Relaxed structures: CuP2BiSe6

A uniaxial stress strained CuP2BiSe6 along [11-20]. Positive strain is tensile. The atoms and the rest of the lattice relaxed, so that the only stress is the imposed one.

CuP2BiSe6 (P-31c), unstable to distortion according to a learned potential, relaxed in PBE+D3(BJ) (VASP):
{"group": "P-31c", "cell": {"a": 6.521, "c": 12.925}, "sites": [["Bi", "2d", "1/3", "2/3", 0.75], ["Cu", "2a", 0, 0, 0.25], ["P", "4f", "1/3", "2/3", 0.1623], ["Se", "12i", 0.0279, 0.3221, 0.3842]]}

CuP2BiSe6 (P-31c), -1.5% uniaxial strain along [11-20], relaxed in PBE+D3(BJ) (VASP):
{"group": "C2/c", "cell": {"a": 6.424, "b": 11.378, "c": 12.974, "beta": 90.86}, "sites": [["Bi", "4e", 0, 0.3347, 0.75], ["Cu", "4e", 0, 0.0002, 0.25], ["P", "8f", 0.0011, 0.3332, 0.3375], ["Se", "8f", 0.1349, 0.162, 0.3848], ["Se", "8f", 0.1726, 0.1469, 0.8829], ["Se", "8f", 0.1938, 0.4856, 0.3851]]}

CuP2BiSe6 (P-31c), -0.75% uniaxial strain along [11-20], relaxed in PBE+D3(BJ) (VASP):
{"group": "C2/c", "cell": {"a": 6.473, "b": 11.337, "c": 12.949, "beta": 90.38}, "sites": [["Bi", "4e", 0, 0.334, 0.75], ["Cu", "4e", 0, 0.0017, 0.75], ["P", "8f", 0.0006, 0.3334, 0.3377], ["Se", "8f", 0.1337, 0.1616, 0.3844], ["Se", "8f", 0.1737, 0.147, 0.8837], ["Se", "8f", 0.1927, 0.486, 0.3846]]}

CuP2BiSe6 (P-31c), +0.75% uniaxial strain along [11-20], relaxed in PBE+D3(BJ) (VASP):
{"group": "C2/c", "cell": {"a": 6.57, "b": 11.254, "c": 12.905, "beta": 90.38}, "sites": [["Bi", "4e", 0, 0.3326, 0.25], ["Cu", "4e", 0, 0.002, 0.75], ["P", "8f", 0.0005, 0.3333, 0.8378], ["Se", "8f", 0.1327, 0.1605, 0.616], ["Se", "8f", 0.1763, 0.1473, 0.1153], ["Se", "8f", 0.1909, 0.4861, 0.6162]]}

CuP2BiSe6 (P-31c), +1.5% uniaxial strain along [11-20], relaxed in PBE+D3(BJ) (VASP):
{"group": "C2/c", "cell": {"a": 6.619, "b": 11.213, "c": 12.883, "beta": 90.75}, "sites": [["Bi", "4e", 0, 0.3315, 0.25], ["Cu", "4e", 0, 0.0063, 0.75], ["P", "8f", 0.001, 0.3333, 0.8379], ["Se", "8f", 0.1327, 0.16, 0.6159], ["Se", "8f", 0.1777, 0.1475, 0.1147], ["Se", "8f", 0.1901, 0.4863, 0.6167]]}

CuP2BiSe6 (P-31c), +1.5% uniaxial strain along [11-20], other dimensions held, relaxed in PBE+D3(BJ) (VASP):
{"group": "C2/c", "cell": {"a": 6.619, "b": 11.295, "c": 12.927, "beta": 90.0}, "sites": [["Bi", "4e", 0, 0.33, 0.25], ["Cu", "4e", 0, 0.025, 0.75], ["P", "8f", 0.0003, 0.3345, 0.8376], ["Se", "8f", 0.1373, 0.1627, 0.8854], ["Se", "8f", 0.18, 0.1467, 0.3832], ["Se", "8f", 0.1923, 0.4863, 0.8833]]}
